Relaxed structures: BiSeS

In BiSeS, every Bi atom was replaced by P or Sb. Each began in the structure of BiSeS, and the atoms and the lattice relaxed within its symmetry.

SbSeS (C2/m), held on the lattice of BiSeS, relaxed in PBE+D3(BJ) (GPAW):
{"group": "C2/m", "cell": {"a": 16.224, "b": 4.072, "c": 11.365, "beta": 127.39}, "sites": [["S", "4i", 0.0765, 0, 0.0362], ["S", "4i", 0.2097, 0, 0.8502], ["Sb", "4i", 0.1165, 0.5, 0.9006], ["Sb", "4i", 0.1975, 0.5, 0.5947], ["Se", "4i", 0.0363, 0, 0.4344], ["Se", "4i", 0.1553, 0.5, 0.3312]]}
